Cubic Cs3LuBr6 from first principles

Cs3LuBr6 was modelled from Cs3ErCl6 (Fm-3m) by replacing Cl by Br, then replacing Er by Lu.

Method
VASP relaxed the cell in PBEsol, with PBE PAW potentials (Br, Cs_sv, Lu), a 500 eV cutoff, Gaussian smearing of 0.1 eV. A copy was also relaxed with the machine-learned potential SevenNet-l3i5.

Computing times, on virtual CPUs of a shared server
Method | k-points | One run
PBEsol (VASP) | 4×4×4 | 66 s on 8 CPUs
r2SCAN (VASP) | 4×4×4 | 11 min on 1 CPU
SevenNet-l3i5 | n/a | under 1 s on 1 CPU
One run is the wall time to compute the 10-atom cell from scratch, at fixed geometry with those k-points, plus any analysis of its bands, orbitals and charges, which differs between methods.

A machine-learned potential finds that this structure, once disturbed, distorts and gains at least 32 meV per atom. The formation energy's elemental references include the Br2 molecule.

Properties
Method | Band gap (eV) | Formation energy (eV/atom) | Volume per atom (Å³)
PBEsol | 4.05 | −1.935 | 43.99
SevenNet-l3i5 | n/a | −1.935 | 46.76

In PBEsol the gap is direct; the valence edge is mainly Br p; the conduction edge is mainly Br s and Cs s.

Stability
At 0 K, SevenNet-l3i5 finds almost no stiffness against one strain.

Structure
The crystal is cubic (Fm-3m). Its primitive cell in JSON:
{"lattice_angstrom": [[0.0, 6.0364, 6.0364], [6.0364, 0.0, 6.0364], [6.0364, 6.0364, 0.0]], "species": ["Br", "Br", "Br", "Br", "Br", "Br", "Cs", "Cs", "Cs", "Lu"], "fractional": [[0.7755, 0.2245, 0.2245], [0.2245, 0.2245, 0.7755], [0.2245, 0.7755, 0.7755], [0.2245, 0.7755, 0.2245], [0.7755, 0.2245, 0.7755], [0.7755, 0.7755, 0.2245], [0.75, 0.75, 0.75], [0.25, 0.25, 0.25], [0.5, 0.5, 0.5], [0.0, 0.0, 0.0]]}

Lu has 6 Br at 2.71 Å.